Computed properties of KAlH2 (Cmcm)

KAlH2 was modelled from CsAlH2 (Cmcm) by replacing Cs by K.

We optimised the atoms and lattice with plane-wave HSE06 in VASP, keeping the symmetry. We then ran G0W0@HSE06 (VASP) on the result.

Computing times, on virtual CPUs of a shared Intel Xeon server
Method | k-points | One run
HSE06 (VASP) | 4×4×5 | not given
r2SCAN (VASP) | 5×5×6 | not given
LAK (VASP) | 5×5×6 | not given
TASK (GPAW) | 5×5×6 | 90 s on 2 CPUs
RS-DDH (VASP) | 3×3×3 | not given
G0W0@HSE06 (VASP) | 3×3×3 | not given
evGW0@r2SCAN (VASP) | 2×2×3 | not given
One run is the wall time to compute the 8-atom cell from scratch, at fixed geometry with those k-points, plus any analysis of its bands, orbitals and charges, which differs between methods. One run of RS-DDH (VASP) leaves out the run for its permittivity. Semilocal runs correct the energies, forces and stresses of HSE06 (VASP) for a coarse k-mesh, and a single run's time leaves them out.

The G0W0@HSE06 gap is rough, as its basis and k-mesh aren't fully converged.

The crystal is orthorhombic, Cmcm (No. 63), with a = 5.464 Å, b = 12.274 Å, c = 4.664 Å. Its sites are H 8g (0.269, 0.1415, 1/4); Al 4c (0, 0.5524, 1/4); K 4c (0, 0.1541, 3/4).

Band gap (eV): HSE06 gives 1.80, G0W0@HSE06 gives 2.65
Formation energy (eV/atom): HSE06 gives −0.218
Volume per atom (Å³): HSE06 gives 19.55

In HSE06 the gap is direct; the valence edge is mainly Al p; the conduction edge is mainly Al p and K d. The self-consistent evGW0@r2SCAN in the program VASP gives a band gap of 2.55 eV.

At 0 K, PBEsol in the program Quantum ESPRESSO finds no imaginary vibration at the zone centre.